Computed properties of ScRhPtPd (Pmmm)

The starting structure is a calculated one from the Alexandria database (agm005213980).

How was it computed?
r2SCAN: meta-GGA DFT (our DFT code), gave the structure
HSE06: hybrid DFT (our DFT code), relaxed for itself

Computing times, on virtual CPUs of a shared AMD EPYC server
Method | k-points | One run
r2SCAN (our DFT code) | 10×10×10 | 75 s on 1 CPU
r2SCAN+SOC (our DFT code) | 10×10×10 | 98 s on 2 CPUs
mBEEF (VASP) | 10×10×10 | not given
HSE06 (our DFT code) | 8×8×8 | 64 s on 4 CPUs
HSEsol+SOC (our DFT code) | 8×8×8 | 2.2 min on 12 CPUs
PBEsol+DMFT (w2dynamics) | 10×10×10 | not given
One run is the wall time to compute the 4-atom cell from scratch, at fixed geometry with those k-points, plus any analysis of its bands, orbitals and charges, which differs between methods. DMFT's k-points and times are for primitive cells, which can have fewer atoms, and one run covers its bands and all the iterations of its loop.

The plasma energy is the unscreened one, from the bands' slopes on the Fermi surface, which was sampled on a fine grid of its own, and not on the k-mesh. It is not the plasmon's energy, which is shifted by transitions between bands. Among metals that have been measured, Drude fits to optical data mostly come within 10% of such values for simple and noble metals. They are up to about 40% lower for transition metals and their compounds, and lower still for strongly correlated ones. The mean over directions is a root mean square. Spin-orbit coupling can matter with Pt: in tests on metals with 5d elements, it lowered the plasma energy by 5% typically and 17% at most. The resistivity is only the part that phonons cause in a perfect, ordered crystal, by the Boltzmann equation with harmonic phonons and no thermal expansion. In tests, half of 74 compounds measured 1.1 to 2 times r2SCAN's value, or 1.2 to 2.1 times PBEsol's, in part from their defects. A quarter measured more, carbides often several times as much, and a few about a third less than was computed. Spin-orbit coupling is left out, and can matter with Pt: in tests with Ta, W, Re, Ir and Pt, leaving it out put the resistivity 4 to 36% low. The mean over directions is the inverse of the mean conductivity, and is near a polycrystal's value. HSE06 tends to make a metal's bands too wide and its moments too large, so a GGA is often nearer to measurement.

What does the calculation predict?
Property | r2SCAN | HSE06
Formation energy (eV/atom) | −0.864 | −0.961
Volume per atom (Å³) | 15.39 | 15.31
Resistivity from phonons at 300 K (mean over directions), in μΩ cm | 17.1 | n/a
Drude plasma energy (mean over directions), in eV | 5.39 | n/a

It has no band gap in r2SCAN. It has none in HSE06 or HSEsol+SOC either. Dynamical mean-field theory (PBEsol+DMFT in w2dynamics; U = 5.1 eV and J = 0.7 eV on Pd d; U = 4.5 eV and J = 0.67 eV on Rh d) describes the paramagnet at 600 K. Such results depend on U and J. The paramagnet is a Fermi liquid. It has a mass enhancement of 1.1 and no large unscreened d moment.

What is known of its stability?
At 0 K, r2SCAN finds no imaginary vibration in a supercell of 108 atoms.

Where are the atoms?
data_ScRhPtPd
_symmetry_space_group_name_H-M 'Pmmm'
_symmetry_Int_Tables_number 47
_cell_length_a 3.925
_cell_length_b 3.934
_cell_length_c 3.987
_cell_angle_alpha 90
_cell_angle_beta 90
_cell_angle_gamma 90
loop_
_atom_site_label
_atom_site_fract_x
_atom_site_fract_y
_atom_site_fract_z
Sc1 0 0 0
Rh1 0.5 0.5 0
Pd1 0 0.5 0.5
Pt1 0.5 0 0.5